GaAl2B2As5 (Imm2)

The starting structure is that of AlAs (F-43m), with 2/5 of the Al replaced by B and 1/5 of the Al replaced by Ga in one ordered arrangement.

r2SCAN: meta-GGA DFT (our DFT code), gave the structure
HSE06: hybrid DFT (VASP), at the r2SCAN geometry
PBEsol: plane-wave DFT (our DFT code), relaxed for itself

Computing times, on virtual CPUs of a shared Intel Xeon (Granite Rapids) server
Method | k-points | One run
r2SCAN (our DFT code) | 7×7×7 | 3.1 min on 2 CPUs
r2SCAN (VASP) | 7×7×7 | not given
PBEsol (our DFT code) | 7×7×7 | 2.9 min on 1 CPU
mBJ (VASP) | 7×7×7 | not given
HSE06 (VASP) | 4×4×4 | not given
One run is the wall time to compute the 10-atom cell from scratch, at fixed geometry with those k-points, plus any analysis of its bands, orbitals and charges, which differs between methods.

Method | Band gap (eV) | Formation energy (eV/atom) | Volume per atom (Å³) | Bulk modulus (GPa)
r2SCAN | 0.67 | −0.211 | 18.93 | n/a
HSE06 | 1.14 | n/a | n/a | n/a
PBEsol | 0.26 | −0.084 | 18.77 | 90

In r2SCAN the gap is direct; the valence edge is mainly As p.

At 0 K, r2SCAN finds no imaginary vibration at the zone centre.

The crystal is orthorhombic (Imm2). Its primitive cell in JSON:
{"lattice_angstrom": [[0.0, 0.0, 3.7323], [-3.7241, 0.0, 0.0], [1.8621, -13.6178, 1.8661]], "species": ["B", "B", "Al", "Al", "Ga", "As", "As", "As", "As", "As"], "fractional": [[0.7914, 0.2086, 0.4171], [0.2079, 0.7921, 0.5842], [0.0005, 0.9995, 0.9991], [0.3897, 0.6103, 0.2207], [0.6107, 0.3893, 0.7785], [0.9449, 0.5551, 0.1102], [0.3333, 0.1667, 0.3334], [0.7497, 0.7503, 0.5007], [0.1662, 0.3338, 0.6675], [0.5557, 0.9443, 0.8886]]}